Relaxed structures: HfTa5C6

One point defect at a time was put into HfTa5C6: C vacancy (site 2 of 3); Hf-on-Ta antisite (site 2 of 3). The perfect cell has 48 atoms. Its lattice was held, and the atoms relaxed.

A neutral C vacancy (site 2 of 3) in HfTa5C6 (P-3m1), 48-atom cell, relaxed in r2SCAN:
{"group": "P3m1", "cell": {"a": 6.348, "c": 15.551}, "sites": [["C", "1a", 0, 0, 0.9116], ["C", "1b", "1/3", "2/3", 0.2553], ["C", "1b", "1/3", "2/3", 0.7467], ["C", "1c", "2/3", "1/3", 0.0892], ["C", "1c", "2/3", "1/3", 0.5797], ["C", "3d", 0.0001, 0.5001, 0.9118], ["C", "3d", 0.1662, 0.3325, 0.5816], ["C", "3d", 0.1663, 0.3326, 0.0888], ["C", "3d", 0.3329, 0.1665, 0.2534], ["C", "3d", 0.3329, 0.1665, 0.7465], ["C", "3d", 0.5001, 0.0002, 0.4175], ["Hf", "1b", "1/3", "2/3", 0.0004], ["Hf", "3d", 0.3333, 0.1666, 0], ["Ta", "1a", 0, 0, 0.1714], ["Ta", "1a", 0, 0, 0.6648], ["Ta", "1b", "1/3", "2/3", 0.4982], ["Ta", "1c", "2/3", "1/3", 0.3361], ["Ta", "1c", "2/3", "1/3", 0.8294], ["Ta", "3d", 0.0038, 0.5019, 0.6642], ["Ta", "3d", 0.1669, 0.3338, 0.8302], ["Ta", "3d", 0.1705, 0.341, 0.3333], ["Ta", "3d", 0.3399, 0.17, 0.5012], ["Ta", "3d", 0.5012, 0.0024, 0.1713]]}

A neutral C vacancy (site 2 of 3) in HfTa5C6 (P-3m1), 48-atom cell, relaxed in PBEsol:
{"group": "P3m1", "cell": {"a": 6.315, "c": 15.465}, "sites": [["C", "1a", 0, 0, 0.9117], ["C", "1b", "1/3", "2/3", 0.2551], ["C", "1b", "1/3", "2/3", 0.7467], ["C", "1c", "2/3", "1/3", 0.0891], ["C", "1c", "2/3", "1/3", 0.5799], ["C", "3d", 0.0001, 0.5, 0.9119], ["C", "3d", 0.1662, 0.3323, 0.5815], ["C", "3d", 0.1663, 0.3327, 0.0888], ["C", "3d", 0.3327, 0.1664, 0.2535], ["C", "3d", 0.3329, 0.1665, 0.7467], ["C", "3d", 0.5001, 0.0002, 0.4175], ["Hf", "1b", "1/3", "2/3", 0.0003], ["Hf", "3d", 0.3333, 0.1666, 0], ["Ta", "1a", 0, 0, 0.1713], ["Ta", "1a", 0, 0, 0.6644], ["Ta", "1b", "1/3", "2/3", 0.4984], ["Ta", "1c", "2/3", "1/3", 0.3361], ["Ta", "1c", "2/3", "1/3", 0.8296], ["Ta", "3d", 0.0031, 0.5016, 0.6642], ["Ta", "3d", 0.1668, 0.3336, 0.8302], ["Ta", "3d", 0.1706, 0.3413, 0.3333], ["Ta", "3d", 0.3405, 0.1703, 0.5014], ["Ta", "3d", 0.501, 0.0021, 0.1711]]}

A neutral Hf-on-Ta antisite (site 2 of 3) in HfTa5C6 (P-3m1), 48-atom cell, relaxed in r2SCAN:
{"group": "P3m1", "cell": {"a": 6.348, "c": 15.551}, "sites": [["C", "1a", 0, 0, 0.0878], ["C", "1a", 0, 0, 0.5829], ["C", "1b", "1/3", "2/3", 0.4178], ["C", "1b", "1/3", "2/3", 0.9113], ["C", "1c", "2/3", "1/3", 0.2525], ["C", "1c", "2/3", "1/3", 0.7474], ["C", "3d", 0.0006, 0.5003, 0.5832], ["C", "3d", 0.1667, 0.3333, 0.7473], ["C", "3d", 0.1687, 0.3373, 0.2515], ["C", "3d", 0.3333, 0.1666, 0.9114], ["C", "3d", 0.3373, 0.1687, 0.419], ["C", "3d", 0.5003, 0.0005, 0.0876], ["Hf", "1a", 0, 0, 0.335], ["Hf", "1c", "2/3", "1/3", 0.9999], ["Hf", "3d", 0.1667, 0.3334, 0.9996], ["Ta", "1a", 0, 0, 0.8296], ["Ta", "1b", "1/3", "2/3", 0.1689], ["Ta", "1b", "1/3", "2/3", 0.6656], ["Ta", "1c", "2/3", "1/3", 0.5013], ["Ta", "3d", 0.0003, 0.5002, 0.3348], ["Ta", "3d", 0.1672, 0.3344, 0.5007], ["Ta", "3d", 0.3336, 0.1668, 0.1695], ["Ta", "3d", 0.3342, 0.1671, 0.6655], ["Ta", "3d", 0.5002, 0.0003, 0.8298]]}

A neutral Hf-on-Ta antisite (site 2 of 3) in HfTa5C6 (P-3m1), 48-atom cell, relaxed in PBEsol:
{"group": "P3m1", "cell": {"a": 6.315, "c": 15.465}, "sites": [["C", "1a", 0, 0, 0.2524], ["C", "1a", 0, 0, 0.7475], ["C", "1b", "1/3", "2/3", 0.0878], ["C", "1b", "1/3", "2/3", 0.5829], ["C", "1c", "2/3", "1/3", 0.4178], ["C", "1c", "2/3", "1/3", 0.9115], ["C", "3d", 0.1647, 0.3294, 0.4189], ["C", "3d", 0.1667, 0.3334, 0.9115], ["C", "3d", 0.3329, 0.1664, 0.0876], ["C", "3d", 0.3339, 0.1669, 0.5832], ["C", "3d", 0.5, 0, 0.7474], ["C", "3d", 0.502, 0.004, 0.2514], ["Hf", "1a", 0, 0, 0.9998], ["Hf", "1b", "1/3", "2/3", 0.335], ["Hf", "3d", 0.5, 0, 0.9996], ["Ta", "1a", 0, 0, 0.5013], ["Ta", "1b", "1/3", "2/3", 0.8298], ["Ta", "1c", "2/3", "1/3", 0.1688], ["Ta", "1c", "2/3", "1/3", 0.6655], ["Ta", "3d", 0.1664, 0.3329, 0.6655], ["Ta", "3d", 0.1665, 0.333, 0.1695], ["Ta", "3d", 0.3332, 0.1666, 0.8299], ["Ta", "3d", 0.3334, 0.1667, 0.3349], ["Ta", "3d", 0.5003, 0.0006, 0.5006]]}
